Computed properties of In5AlSbPAs4 (Pm)

This crystal was modelled from In5GaP2As4 (Pm; itself made from InAs by substitution) by replacing 50% of the P by Sb in an ordered pattern, then replacing Ga by Al.

Structure relaxed by PBE in the program VASP. Relaxed separately: the machine-learned potential PET-OMat-S.

Computing times, on virtual CPUs of a shared server
Method | k-points | One run
PBE (VASP) | 3×6×2 | 4.2 min on 1 CPU
SCAN (VASP) | 3×6×2 | 18 min on 2 CPUs
PET-OMat-S | n/a | under 1 s on 1 CPU
One run is the wall time to compute the 12-atom cell from scratch, at fixed geometry with those k-points, plus any analysis of its bands, orbitals and charges, which differs between methods.

The formation energy's elemental references include orthorhombic P.

Property | Method and value
Formation energy (eV/atom) | PBE gives −0.227, PET-OMat-S gives −0.223
Volume per atom (Å³) | PBE gives 29.02, PET-OMat-S gives 29.03
Bulk modulus (GPa) | PET-OMat-S gives 49

It has no band gap in PBE. The tight-binding model GFN1-xTB has no result, as it failed a test of convergence.

At 0 K, PET-OMat-S finds no imaginary vibration in a supercell of 24 atoms.

data_In5AlSbPAs4
_symmetry_space_group_name_H-M 'Pm'
_symmetry_Int_Tables_number 6
_cell_length_a 7.541
_cell_length_b 4.33
_cell_length_c 10.665
_cell_angle_alpha 90
_cell_angle_beta 90.09
_cell_angle_gamma 90
loop_
_atom_site_label
_atom_site_fract_x
_atom_site_fract_y
_atom_site_fract_z
Sb1 0.1703 0.5 0.6618
P1 0.3511 0 0.3155
Al1 0.4961 0.5 0.2509
As1 0.9979 0 0.0053
As2 0.5003 0.5 0.0175
As3 0.6626 0 0.6723
As4 0.8147 0.5 0.33
In1 0.1708 0.5 0.9274
In2 0.6616 0 0.9247
In3 0.8189 0.5 0.5803
In4 0.0044 0 0.2556
In5 0.3512 0 0.5586

Al has 2 As at 2.49 to 2.55 and 2 P at 2.52 Å.